Computed properties of WHf2SSe5 (Cm)

This crystal was modelled from VPt2SSe5 (Cm; itself made from PtSe2 by substitution) by replacing Pt by Hf, then replacing V by W.

How was it computed?
VASP relaxed the cell in r2SCAN+D3(BJ), with PBE PAW potentials (S, Se, Hf_pv, W_sv), a 500 eV cutoff, Gaussian smearing of 0.1 eV. A copy was also relaxed with rev-vdW-DF2 (VASP).

Computing times, on virtual CPUs of a shared Intel Xeon server
Method | k-points | One run
r2SCAN+D3(BJ) (VASP) | 9×9×4 | not given
r2SCAN+D3(BJ) (GPAW) | 9×9×4 | 8.7 min on 8 CPUs
rev-vdW-DF2 (VASP) | 9×9×4 | not given
r2SCAN (VASP) | 9×9×4 | not given
MS-PBEl (VASP) | 9×9×4 | not given
HSE06+D3(BJ) (VASP) | 5×5×2 | not given
One run is the wall time to compute the 9-atom cell from scratch, at fixed geometry with those k-points, plus any analysis of its bands, orbitals and charges, which differs between methods.

A machine-learned potential finds that this structure, once disturbed, distorts and gains at least 31 meV per atom. The formation energy's elemental references include the S8 molecule. The density of states is a broadened average over interpolated bands, and can be 20% or more from the value at the Fermi level itself.

Where are the atoms?
The crystal is monoclinic (Cm). Its primitive cell in extended XYZ format, in Å:
9
Lattice="6.9013 -1.7859 -0.2756 6.9013 1.7859 -0.2756 -2.3846 0 8.3978" pbc="T T T"
S 2.246 0 1.02
W 0.021 0 0.018
Se 9.063 0 6.888
Se 5.478 0 6.539
Se 0.637 0 4.381
Se 10.822 0 3.428
Se 5.952 0 1.333
Hf 3.082 0 5.45
Hf 8.372 0 2.329

What does the calculation predict?
Method | Formation energy (eV/atom) | Volume per atom (Å³) | Density of states at E_F (states/eV per atom)
r2SCAN+D3(BJ) | −1.138 | 22.74 | 0.46
rev-vdW-DF2 | −1.005 | 22.45 | 0.47

It has no band gap in r2SCAN+D3(BJ).